Relaxed structures: WHfS4

The amount of P in WHfS4 was varied, by putting it in place of one S atom (next to 3 Hf) in cells of 24 and 6 atoms. In each cell the atoms and the lattice relaxed.

P substituting for S (next to 3 Hf) in WHfS4 (P-6m2), 6.25% P, relaxed in r2SCAN+D3(BJ) (VASP):
{"group": "P3m1", "cell": {"a": 6.673, "c": 12.235}, "sites": [["Hf", "1a", 0, 0, 0.4926], ["Hf", "3d", 0.0009, 0.5004, 0.5024], ["P", "1b", "1/3", "2/3", 0.3673], ["S", "1a", 0, 0, 0.1232], ["S", "1a", 0, 0, 0.8775], ["S", "1b", "1/3", "2/3", 0.6339], ["S", "3d", 0.001, 0.5005, 0.1231], ["S", "3d", 0.3286, 0.1643, 0.6302], ["S", "3d", 0.3364, 0.1682, 0.3686], ["S", "3d", 0.5, 0, 0.8772], ["W", "1b", "1/3", "2/3", 0.9999], ["W", "3d", 0.3334, 0.1667, 0.0003]]}

P substituting for S (next to 3 Hf) in WHfS4 (P-6m2), 6.25% P, relaxed in PBE+D3(BJ) (GPAW):
{"group": "P3m1", "cell": {"a": 6.633, "c": 12.048}, "sites": [["Hf", "1a", 0, 0, 0.4905], ["Hf", "3d", 0.0014, 0.5007, 0.5035], ["P", "1b", "1/3", "2/3", 0.3607], ["S", "1a", 0, 0, 0.1264], ["S", "1a", 0, 0, 0.8747], ["S", "1b", "1/3", "2/3", 0.6392], ["S", "3d", 0.0012, 0.5006, 0.1264], ["S", "3d", 0.3279, 0.164, 0.6341], ["S", "3d", 0.3376, 0.1688, 0.3641], ["S", "3d", 0.5001, 0.0002, 0.8743], ["W", "1b", "1/3", "2/3", 0], ["W", "3d", 0.3334, 0.1667, 0.0005]]}

P substituting for S (next to 3 Hf) in WHfS4 (P-6m2), 6.25% P, relaxed in rev-vdW-DF2 (CP2K):
{"group": "P3m1", "cell": {"a": 6.667, "c": 12.278}, "sites": [["Hf", "1a", 0, 0, 0.4922], ["Hf", "3d", 0.0011, 0.5005, 0.5034], ["P", "1b", "1/3", "2/3", 0.3642], ["S", "1a", 0, 0, 0.1242], ["S", "1a", 0, 0, 0.876], ["S", "1b", "1/3", "2/3", 0.6362], ["S", "3d", 0.0008, 0.5004, 0.124], ["S", "3d", 0.3288, 0.1644, 0.6318], ["S", "3d", 0.3365, 0.1683, 0.3676], ["S", "3d", 0.5, 0.0001, 0.8757], ["W", "1b", "1/3", "2/3", 0.9996], ["W", "3d", 0.3334, 0.1667, 0]]}

P substituting for S (next to 3 Hf) in WHfS4 (P-6m2), 25% P, relaxed in r2SCAN+D3(BJ) (VASP):
6
Lattice="3.2445 0 0 -1.6223 2.8098 0 0 0 12.7986" pbc="T T T"
S 0 1.873 1.492
P 0 0 4.608
Hf 0 1.873 6.559
S 0 0 8.158
S 0 1.873 11.222
W 0 0 12.755

P substituting for S (next to 3 Hf) in WHfS4 (P-6m2), 25% P, relaxed in PBE+D3(BJ) (GPAW):
6
Lattice="3.2215 0 0 -1.6108 2.7899 0 0 0 12.5386" pbc="T T T"
S 0 1.86 1.518
P 0 0 4.44
Hf 0 1.86 6.418
S 0 0 8.049
S 0 1.86 10.955
W 0 0 12.505

P substituting for S (next to 3 Hf) in WHfS4 (P-6m2), 25% P, relaxed in LDA (Quantum ESPRESSO):
6
Lattice="3.1861 0 0 -1.593 2.7592 0 0 0 12.4726" pbc="T T T"
S 0 1.839 1.506
P 0 0 4.424
Hf 0 1.839 6.39
S 0 0 8.003
S 0 1.839 10.895
W 0 0 12.436

P substituting for S (next to 3 Hf) in WHfS4 (P-6m2), 25% P, relaxed in rev-vdW-DF2 (CP2K):
6
Lattice="3.2484 0 0 -1.6242 2.8132 0 0 0 12.8017" pbc="T T T"
S 0 1.875 1.507
P 0 0 4.587
Hf 0 1.875 6.568
S 0 0 8.184
S 0 1.875 11.204
W 0 0 12.756
